Relaxed structures: Mo2FeB2

In Mo2FeB2, one Fe atom in 6 was replaced by Ni, Zn or Ru. All runs used one cell of 30 atoms, in which the atoms and the lattice relaxed.

Mo2FeB2 (P4/mbm), spin-polarized, relaxed in PBEsol:
{"group": "P4/mbm", "cell": {"a": 5.703, "c": 3.137}, "sites": [["B", "4h", 0.1139, 0.3861, 0.5], ["Fe", "2b", 0, 0, 0.5], ["Mo", "4g", 0.1778, 0.6778, 0]]}

Mo2FeB2 (P4/mbm), spin-polarized, relaxed in HSE06 (doubtful):
{"group": "P4/mbm", "cell": {"a": 5.786, "c": 3.125}, "sites": [["B", "4h", 0.1111, 0.3889, 0.5], ["Fe", "2b", 0, 0, 0.5], ["Mo", "4g", 0.1779, 0.6779, 0]]}

Ni substituting for Fe in Mo2FeB2 (P4/mbm), 1 in 6, spin-polarized, relaxed in PBEsol:
{"group": "P4/m", "cell": {"a": 5.694, "c": 9.435}, "sites": [["B", "4j", 0.114, 0.3875, 0], ["B", "8l", 0.1139, 0.3862, 0.3334], ["Fe", "1c", 0.5, 0.5, 0], ["Fe", "2g", 0, 0, 0.3347], ["Fe", "2h", 0.5, 0.5, 0.3321], ["Mo", "4k", 0.1783, 0.6775, 0.5], ["Mo", "8l", 0.1777, 0.678, 0.1673], ["Ni", "1a", 0, 0, 0]]}

Zn substituting for Fe in Mo2FeB2 (P4/mbm), 1 in 6, spin-polarized, relaxed in PBEsol:
{"group": "P4/m", "cell": {"a": 5.717, "c": 9.435}, "sites": [["B", "4j", 0.1186, 0.3945, 0], ["B", "8l", 0.1132, 0.3857, 0.3339], ["Fe", "1c", 0.5, 0.5, 0], ["Fe", "2g", 0, 0, 0.3351], ["Fe", "2h", 0.5, 0.5, 0.3328], ["Mo", "4k", 0.1787, 0.6779, 0.5], ["Mo", "8l", 0.179, 0.6753, 0.1685], ["Zn", "1a", 0, 0, 0]]}

Zn substituting for Fe in Mo2FeB2 (P4/mbm), 1 in 6, spin-polarized, relaxed in HSE06 (doubtful):
{"group": "P4/m", "cell": {"a": 5.807, "c": 9.373}, "sites": [["B", "4j", 0.1101, 0.3897, 0], ["B", "8l", 0.1107, 0.3888, 0.333], ["Fe", "1c", 0.5, 0.5, 0], ["Fe", "2g", 0, 0, 0.3316], ["Fe", "2h", 0.5, 0.5, 0.3333], ["Mo", "4k", 0.1771, 0.6776, 0.5], ["Mo", "8l", 0.1802, 0.673, 0.1679], ["Zn", "1a", 0, 0, 0]]}

Ru substituting for Fe in Mo2FeB2 (P4/mbm), 1 in 6, spin-polarized, relaxed in PBEsol:
{"group": "P4/m", "cell": {"a": 5.732, "c": 9.432}, "sites": [["B", "4j", 0.1131, 0.3862, 0], ["B", "8l", 0.1133, 0.3862, 0.3344], ["Fe", "1c", 0.5, 0.5, 0], ["Fe", "2g", 0, 0, 0.3303], ["Fe", "2h", 0.5, 0.5, 0.3371], ["Mo", "4k", 0.1765, 0.6791, 0.5], ["Mo", "8l", 0.1813, 0.6723, 0.1699], ["Ru", "1a", 0, 0, 0]]}

Ru substituting for Fe in Mo2FeB2 (P4/mbm), 1 in 6, spin-polarized, relaxed in HSE06 (doubtful):
{"group": "P4/m", "cell": {"a": 5.794, "c": 9.412}, "sites": [["B", "4j", 0.1065, 0.3818, 0], ["B", "8l", 0.1115, 0.3886, 0.3337], ["Fe", "1c", 0.5, 0.5, 0], ["Fe", "2g", 0, 0, 0.3322], ["Fe", "2h", 0.5, 0.5, 0.3353], ["Mo", "4k", 0.1763, 0.6773, 0.5], ["Mo", "8l", 0.1801, 0.6736, 0.1699], ["Ru", "1a", 0, 0, 0]]}
